Relaxed structures: Zn3S2Se

Films of Zn3S2Se were cut with (010) or (100) faces. Each has the bulk's composition, and bare surfaces. Indices refer to the conventional cell of the ordered crystal (Imm2). On the cubic axes of the simpler crystal in which S and Se aren't told apart, (010) is of the type {110} and (100) is of the type {110}. The in-plane lattice was held at the bulk's, and all atoms relaxed.

Zn3S2Se (Imm2), relaxed in PBEsol (Quantum ESPRESSO):
{"group": "Imm2", "cell": {"a": 3.85, "b": 11.553, "c": 5.441}, "sites": [["S", "4d", 0, 0.168, 0.7493], ["Se", "2b", 0, 0.5, 0.7517], ["Zn", "2a", 0, 0, 0.9829], ["Zn", "4d", 0, 0.3274, 0.0084]]}

The (010) surface of Zn3S2Se (Imm2), 11.6 Å film, relaxed in PBEsol (Quantum ESPRESSO):
12
Lattice="3.8512 0.0001 0 -0.0001 5.4404 0 0 0 22.7781" pbc="T T F"
S 1.926 4.064 6.414
Zn 0 5.101 6.96
Zn 1.926 2.904 8.4
Se 0 1.442 8.538
S 1.926 4.147 10.403
Zn 0 0.023 10.538
Zn 1.926 2.744 12.24
S 0 1.427 12.375
Se 1.926 4.162 14.24
Zn 0 0.184 14.378
Zn 1.926 2.38 15.818
S 0 1.344 16.364

The (100) surface of Zn3S2Se (Imm2), 9.6 Å film, relaxed in PBEsol (Quantum ESPRESSO):
30
Lattice="5.4404 0 0 0 11.5525 0 0 0 20.7068" pbc="T T F"
Se 4.087 0 6.243
S 4.095 3.83 6.402
S 4.095 7.722 6.402
Zn 3.097 5.776 6.907
Zn 2.974 1.965 6.965
Zn 2.974 9.588 6.965
Zn 5.382 0 8.299
S 1.253 1.925 8.444
Zn 5.29 3.785 8.373
Se 1.256 5.776 8.415
Zn 5.29 7.768 8.373
S 1.253 9.627 8.444
Se 4.018 0 10.353
Zn 2.581 1.978 10.353
S 4.01 3.829 10.353
Zn 2.724 5.776 10.353
S 4.01 7.724 10.353
Zn 2.581 9.574 10.353
S 1.253 1.925 12.263
Zn 5.29 3.785 12.334
Se 1.256 5.776 12.292
Zn 5.29 7.768 12.334
S 1.253 9.627 12.263
Zn 5.382 0 12.408
Zn 2.974 1.965 13.742
Zn 2.974 9.588 13.742
Zn 3.097 5.776 13.8
S 4.095 3.83 14.305
S 4.095 7.722 14.305
Se 4.087 0 14.464
